Relaxed structures: InGa2AlO6

One point defect at a time was put into InGa2AlO6: O vacancy (next to 2 Al and 1 Ga); Al-on-Ga antisite (4-fold site). The perfect cell has 30 atoms. Its lattice was held, and the atoms relaxed.

InGa2AlO6 (Cm), relaxed in PBE (VASP):
{"group": "Cm", "cell": {"a": 12.557, "b": 3.114, "c": 6.033, "beta": 104.42}, "sites": [["Al", "2a", 0.1613, 0.5, 0.3182], ["Ga", "2a", 0.094, 0, 0.7999], ["Ga", "2a", 0.337, 0, 0.6787], ["In", "2a", 0.4088, 0.5, 0.2023], ["O", "2a", 0.0041, 0.5, 0.7485], ["O", "2a", 0.0137, 0.5, 0.2678], ["O", "2a", 0.1663, 0, 0.1185], ["O", "2a", 0.1703, 0, 0.5577], ["O", "2a", 0.3167, 0.5, 0.4405], ["O", "2a", 0.3276, 0.5, 0.8678]]}

A neutral O vacancy (next to 2 Al and 1 Ga) in InGa2AlO6 (Cm), 30-atom cell, relaxed in PBE (VASP):
29
Lattice="-1.4583 3.114 5.8539 -4.8202 1.557 -5.8071 -6.2784 -4.6709 0.0468" pbc="T T T"
O -5.249 0.005 -4.278
Ga -9.539 -1.559 -3.871
O -7.588 -1.556 -3.138
O -9.575 -3.078 -2.453
O -9.568 -0.014 -2.451
Al -7.782 -3.318 -1.987
Al -7.778 0.204 -1.992
O -6.068 3.125 -1.462
O -6.125 -3.099 -1.37
O -6.114 -0.024 -1.403
In -4.849 1.552 -1.171
In -4.829 -1.565 -1.131
In -11.111 0.014 -1.099
O -1.931 -0.019 -0.676
O -8.181 1.59 -0.647
O -4.303 -1.556 0.829
O -4.33 1.546 0.786
Ga -7.809 -1.577 0.939
O -10.578 -0.004 0.867
Ga -1.416 0.044 1.15
Ga -7.728 1.535 1.225
O -6.658 -3.117 1.602
O -6.709 -0.002 1.623
Ga -4.768 0.013 1.886
Ga -4.702 3.089 1.883
O -2.765 0.028 2.572
O -9.092 -1.614 2.686
O -4.811 1.539 3.304
Al -3.025 1.589 4.003

A neutral Al-on-Ga antisite (4-fold site) in InGa2AlO6 (Cm), 30-atom cell, relaxed in PBE (VASP):
30
Lattice="-1.4583 3.114 5.8539 -4.8202 1.557 -5.8071 -6.2784 -4.6709 0.0468" pbc="T T T"
O -5.28 -0.064 -4.342
Ga -9.499 -1.558 -3.902
O -7.568 -1.576 -3.282
O -3.332 1.561 -2.552
O -9.6 0.002 -2.496
Al -7.829 -3.116 -1.831
Al -7.838 0.032 -1.777
O -6.053 0.014 -1.54
O -6.059 3.103 -1.528
In -4.856 -1.553 -1.146
In -11.123 -0.008 -1.112
In -4.824 1.559 -1.134
O -8.17 -1.549 -0.65
O -1.905 -0.002 -0.672
O -8.165 1.558 -0.558
O -4.334 -1.542 0.806
O -10.623 -0.017 0.845
O -4.3 1.556 0.816
Ga -7.747 -1.543 1.223
Ga -1.467 -0.013 1.195
Al -7.74 1.554 1.233
O -6.698 -3.111 1.52
O -6.733 0.059 1.502
Ga -4.715 0.005 1.921
Ga -4.716 3.107 1.917
O -9.065 -1.548 2.647
O -2.789 -0.002 2.623
O -4.791 1.551 3.323
Al -3.023 1.545 4.039
O -7.512 -0.004 4.315
